Crystal record: WHf3Se2Te6 (P3m1)

WHf3Se2Te6 was built from WMo3Se2Te6 (P3m1; itself made from MoTe2 by substitution) by replacing Mo by Hf.

How was it computed?
VASP relaxed the cell in rev-vdW-DF2, with PBE PAW potentials (Se, Te, Hf_pv, W_sv), a 500 eV cutoff, Gaussian smearing of 0.1 eV. That geometry also served for LAK (VASP) and PBE (Quantum ESPRESSO).

Computing times, on virtual CPUs of a shared server
Method | k-points | One run
rev-vdW-DF2 (VASP) | 11×11×1 | not given
PBE (Quantum ESPRESSO) | 11×11×1 | 6.6 min on 4 CPUs
LAK (VASP) | 11×11×1 | not given
One run is the wall time to compute the 12-atom cell from scratch, at fixed geometry with those k-points, plus any analysis of its bands, orbitals and charges, which differs between methods.

The density of states is a broadened average over interpolated bands, and can be 20% or more from the value at the Fermi level itself.

What does the calculation predict?
Formation energy (eV/atom): rev-vdW-DF2 gives −0.613
Volume per atom (Å³): rev-vdW-DF2 gives 27.39
Density of states within 0.4 eV of E_F (states/eV per atom): rev-vdW-DF2 gives 0.45, LAK gives 0.34, PBE gives 0.41

It has no band gap in rev-vdW-DF2, and the states at the Fermi level are mainly Hf d and Te p.

Where are the atoms?
The crystal is trigonal (P3m1). Its primitive cell in POSCAR format:
WHf3Se2Te6
1.0
3.7221 0 0
-1.861 -3.2234 0
0 0 -27.3962
Se Hf Te W
2 3 6 1
Direct
0.6667 0.3333 0.6822
0.6667 0.3333 0.5611
0.6667 0.3333 0.8679
0.3333 0.6667 0.6219
0.3333 0.6667 0.1281
0.3333 0.6667 0.9375
0.3333 0.6667 0.7986
0.6667 0.3333 0.1976
0.3333 0.6667 0.446
0.3333 0.6667 0.3182
0.6667 0.3333 0.0589
0.6667 0.3333 0.3821